NaSbMn2O6 (P4mm)

The starting structure is that of NaBiTi2O6 (Cmm2), with Ti replaced by Mn, and Bi replaced by Sb.

VASP relaxed the atoms and the lattice in PBE+U, with PBE PAW potentials (O, Na_pv, Mn_pv, Sb), a 520 eV cutoff, Gaussian smearing of 0.05 eV, U = 3.9 eV on Mn d and 4×4×6 k-points along the computed cell's own vectors. r2SCAN was run once at that geometry, with no U, from the same starting spins. The spins are collinear and spin–orbit coupling is left out, so no moment has an orbital part. An atom's moment is the part within a sphere round it, so the atoms' moments needn't add up to the cell's. In a test, such moments on V to Ni lay typically 0.2 to 0.4 μB from measured ordered moments. In a test, a search of spin orders like the one below ended with antiparallel spins for three in four known antiferromagnets, and with parallel ones for seven in eight ferromagnets.

Computing times, on virtual CPUs of a shared Intel Xeon server
Method | k-points | Work | Runs | Total CPU time
PBE+U (VASP) | 4×4×6 | 1 cell of 10 atoms, relaxed | 8 | 38 min
r2SCAN (VASP) | 4×4×6 | 1 cell of 10 atoms, fixed geometry | 1 | 4.6 min
A total includes any relaxation, mostly from another method's geometry, and further runs for band edges, spin states, other properties or references, whose cells and meshes can differ.

A machine-learned potential finds that the relaxed structure, once disturbed, distorts and gains about 235 meV per atom or more. In a metal, r2SCAN tends to overstate moments. The PBE+U formation energy is against the pure elements, each relaxed by the same method but with no U on Mn. It includes the fitted corrections of Wang et al. (2021) that the Materials Project uses: −0.687 eV for each O and −1.668 eV for each Mn. In a test on known compounds, such values lay typically 0.05 eV per atom from measured enthalpies, and over 0.18 in one case of ten. It doesn't show whether the crystal is stable against other compounds.

Property | Method and value
Net spin moment of the 10-atom cell | PBE+U gives 6.04 μB, r2SCAN gives 6.02 μB
Formation energy | PBE+U gives −1.716 eV/atom
Volume | PBE+U gives 11.83 Å³ per atom

In PBE+U the state given has parallel spins, and no gap or one of under 0.1 eV. Its spins started with sizes of 5 μB on Mn. The crystal was first relaxed from a start with parallel spins, and two other patterns of signs were then tried at that geometry. The first state is the one given. The nearest other had antiparallel spins that cancel, and lay 41 meV per atom of Mn above it. An order that wasn't tried may lie lower. The relaxation kept the symmetry of the atoms and their starting spins. Any distortions of under 0.02 Å were then averaged out. The crystal started in the space group Cmm2 and ended in P4mm.

The crystal is tetragonal, P4mm (No. 99), with a = 5.336 Å, c = 4.154 Å. These and the sites are of the conventional cell, and the computed one has 10 atoms.

Element | Site | Position | Spin moment in PBE+U (μB) | Spin moment in r2SCAN (μB)
O | 2c | 0, 1/2, 0.5535 | −0.08 | 0.07
O | 4d | 0.2600, 0.2600, 0.0728 | −0.09 | −0.02
Na | 1a | 0, 0, 0.4531 | 0.00 | 0.00
Mn | 2c | 0, 1/2, 0.9836 | 3.22 | 2.87
Sb | 1b | 1/2, 1/2, 0.3613 | 0.00 | 0.03